Relaxed structures: AgP2BiSe6

Biaxial strain was applied to a sheet of AgP2BiSe6 in its plane. Positive strain is tensile. Only the atoms relaxed in the strained cells.

A sheet of AgP2BiSe6, -3% biaxial strain in its plane, relaxed in PBE:
10
Lattice="-6.5451 0 0 3.2726 -5.6682 0 0 0 16.5754" pbc="T T F"
Se -2.391 -3.781 6.455
Se -5.351 -1.707 6.455
Se -2.075 -0.18 6.455
P -3.273 -1.889 7.192
Ag 0 -3.779 7.783
Bi 0 0 8.537
P -3.273 -1.889 9.506
Se -0.776 -5.595 10.125
Se 1.961 -3.543 10.125
Se -1.185 -2.199 10.125

A sheet of AgP2BiSe6, -1.5% biaxial strain in its plane, relaxed in PBE:
10
Lattice="-6.6463 0 0 3.3232 -5.7559 0 0 0 16.5754" pbc="T T F"
Se -2.426 -3.814 6.48
Se -5.414 -1.748 6.48
Se -2.13 -0.193 6.48
P -3.323 -1.919 7.2
Ag 0 -3.837 7.784
Bi 0 0 8.529
P -3.323 -1.919 9.499
Se -0.796 -5.711 10.102
Se 2.02 -3.59 10.102
Se -1.224 -2.211 10.102

A sheet of AgP2BiSe6, +1.5% biaxial strain in its plane, relaxed in PBE:
10
Lattice="-6.8488 0 0 3.4244 -5.9312 0 0 0 16.5754" pbc="T T F"
Se -2.363 -3.81 6.499
Se -5.542 -1.979 6.499
Se -2.367 -0.142 6.499
P -3.424 -1.977 7.155
Ag 0 -3.954 8.163
Bi 0 0 8.332
P -3.424 -1.977 9.431
Se -4.572 -3.762 10.06
Se -1.305 -2.079 10.06
Se -4.396 -0.09 10.06

A sheet of AgP2BiSe6, +3% biaxial strain in its plane, relaxed in PBE:
10
Lattice="-6.95 0 0 3.475 -6.0188 0 0 0 16.5754" pbc="T T F"
Se -2.387 -3.837 6.518
Se -5.605 -2.033 6.518
Se -2.433 -0.149 6.518
P -3.475 -2.006 7.15
Ag 0 -4.013 8.231
Bi 0 0 8.296
P -3.475 -2.006 9.415
Se -4.589 -3.823 10.037
Se -1.345 -2.063 10.037
Se -4.491 -0.133 10.037
